Relaxed structures: RuCo2Ni

In RuCo2Ni, one Co atom in 16 (next to 6 Co, 2 Ni and 4 Ru) was replaced by Al or Mn. All runs used one cell of 32 atoms, in which the atoms and the lattice relaxed.

RuCo2Ni (Pmm2), spin-polarized, relaxed in PBEsol:
{"group": "Pmm2", "cell": {"a": 2.514, "b": 4.05, "c": 4.399}, "sites": [["Co", "1a", 0, 0, 0.6705], ["Co", "1d", 0.5, 0.5, 0.8354], ["Ni", "1c", 0.5, 0, 0.1592], ["Ru", "1b", 0, 0.5, 0.335]]}

Al substituting for Co (next to 6 Co, 2 Ni and 4 Ru) in RuCo2Ni (Pmm2), 1 in 16, spin-polarized, relaxed in PBEsol:
{"group": "Imm2", "cell": {"a": 8.138, "b": 10.064, "c": 8.821}, "sites": [["Al", "2a", 0, 0, 0.1685], ["Co", "2a", 0, 0, 0.6685], ["Co", "2b", 0, 0.5, 0.1682], ["Co", "2b", 0, 0.5, 0.668], ["Co", "4d", 0, 0.2488, 0.669], ["Co", "4d", 0, 0.252, 0.168], ["Co", "8e", 0.2449, 0.3735, 0.5822], ["Co", "8e", 0.2491, 0.3756, 0.0861], ["Ni", "4c", 0.2487, 0.5, 0.8319], ["Ni", "4c", 0.2498, 0, 0.83], ["Ni", "8e", 0.2497, 0.2484, 0.3285], ["Ru", "4d", 0, 0.1259, 0.9142], ["Ru", "4d", 0, 0.127, 0.4224], ["Ru", "4d", 0, 0.3747, 0.4153], ["Ru", "4d", 0, 0.3749, 0.919]]}

Al substituting for Co (next to 6 Co, 2 Ni and 4 Ru) in RuCo2Ni (Pmm2), 1 in 16, spin-polarized, relaxed in r2SCAN (doubtful):
{"group": "Imm2", "cell": {"a": 8.266, "b": 10.224, "c": 8.823}, "sites": [["Al", "2a", 0, 0, 0.167], ["Co", "2a", 0, 0, 0.6665], ["Co", "2b", 0, 0.5, 0.1648], ["Co", "2b", 0, 0.5, 0.666], ["Co", "4d", 0, 0.2502, 0.6658], ["Co", "4d", 0, 0.2503, 0.1654], ["Co", "8e", 0.2428, 0.3717, 0.5852], ["Co", "8e", 0.2485, 0.3759, 0.0887], ["Ni", "4c", 0.2492, 0, 0.833], ["Ni", "4c", 0.2492, 0.5, 0.832], ["Ni", "8e", 0.2499, 0.2513, 0.8319], ["Ru", "4d", 0, 0.1256, 0.9135], ["Ru", "4d", 0, 0.1266, 0.4196], ["Ru", "4d", 0, 0.3755, 0.9151], ["Ru", "4d", 0, 0.3756, 0.4119]]}

Mn substituting for Co (next to 6 Co, 2 Ni and 4 Ru) in RuCo2Ni (Pmm2), 1 in 16, spin-polarized, relaxed in PBEsol (doubtful):
{"group": "Imm2", "cell": {"a": 8.108, "b": 10.087, "c": 8.773}, "sites": [["Co", "2a", 0, 0, 0.6676], ["Co", "2b", 0, 0.5, 0.1671], ["Co", "2b", 0, 0.5, 0.6673], ["Co", "4d", 0, 0.2502, 0.6675], ["Co", "4d", 0, 0.2509, 0.1674], ["Co", "8e", 0.2487, 0.3741, 0.5856], ["Co", "8e", 0.2496, 0.1249, 0.5854], ["Mn", "2a", 0, 0, 0.168], ["Ni", "4c", 0.2494, 0, 0.8299], ["Ni", "4c", 0.2496, 0.5, 0.8303], ["Ni", "8e", 0.2497, 0.2498, 0.8294], ["Ru", "4d", 0, 0.1249, 0.9189], ["Ru", "4d", 0, 0.1251, 0.4161], ["Ru", "4d", 0, 0.3751, 0.4168], ["Ru", "4d", 0, 0.3752, 0.9173]]}

Mn substituting for Co (next to 6 Co, 2 Ni and 4 Ru) in RuCo2Ni (Pmm2), 1 in 16, spin-polarized, relaxed in r2SCAN (doubtful):
{"group": "Imm2", "cell": {"a": 8.274, "b": 10.162, "c": 8.868}, "sites": [["Co", "2a", 0, 0, 0.6671], ["Co", "2b", 0, 0.5, 0.1656], ["Co", "2b", 0, 0.5, 0.6664], ["Co", "4d", 0, 0.2501, 0.1657], ["Co", "4d", 0, 0.2502, 0.6665], ["Co", "8e", 0.243, 0.3734, 0.5846], ["Co", "8e", 0.2482, 0.3754, 0.0883], ["Mn", "2a", 0, 0, 0.1674], ["Ni", "4c", 0.2489, 0.5, 0.8332], ["Ni", "4c", 0.2492, 0, 0.8326], ["Ni", "8e", 0.2494, 0.2479, 0.3306], ["Ru", "4d", 0, 0.1259, 0.9124], ["Ru", "4d", 0, 0.1265, 0.4211], ["Ru", "4d", 0, 0.3748, 0.9164], ["Ru", "4d", 0, 0.3751, 0.4119]]}
